Al3InPAs2Sb (Pmm2)

Al3InPAs2Sb was built from In4PAs2Sb (Pmm2; itself made from In4PAs3 by substitution) by replacing 75% of the In by Al in an ordered pattern.

How was it computed?
PBE: plane-wave DFT (VASP), gave the structure
MACE-MPA-0: machine-learned potential, relaxed for itself

Computing times, on virtual CPUs of a shared server
Method | k-points | One run
PBE (VASP) | 6×3×4 | 90 s on 1 CPU
MACE-MPA-0 | n/a | under 1 s on 1 CPU
One run is the wall time to compute the 8-atom cell from scratch, at fixed geometry with those k-points, plus any analysis of its bands, orbitals and charges, which differs between methods.

The formation energy's elemental references include orthorhombic P.

Where are the atoms?
data_Al3InPAs2Sb
_symmetry_space_group_name_H-M 'Pmm2'
_symmetry_Int_Tables_number 25
_cell_length_a 4.184
_cell_length_b 8.343
_cell_length_c 5.907
_cell_angle_alpha 90
_cell_angle_beta 90
_cell_angle_gamma 90
loop_
_atom_site_label
_atom_site_fract_x
_atom_site_fract_y
_atom_site_fract_z
P1 0 0.5 0.7802
As1 0.5 0.2497 0.2386
Al1 0 0.2632 0.0053
Al2 0.5 0 0.4671
In1 0.5 0.5 0.5225
Sb1 0 0 0.7424

What does the calculation predict?
Property | Method and value
Band gap (eV) | PBE gives 0.81
Formation energy (eV/atom) | PBE gives −0.350, MACE-MPA-0 gives −0.353
Volume per atom (Å³) | PBE gives 25.78, MACE-MPA-0 gives 25.46
Bulk modulus (GPa) | PBE gives 60, MACE-MPA-0 gives 67

In PBE the gap is direct; the valence edge is mainly Sb p and As p; the conduction edge is mainly As s, In s and Al s. The tight-binding model GFN1-xTB has no result, as it failed a test of convergence.

What is known of its stability?
At 0 K, PBE finds no imaginary vibration at the zone centre. Its PBE energy of mixing from In4PAs2Sb and Al4PAs2Sb in the Pmm2 structure is +8 meV/atom.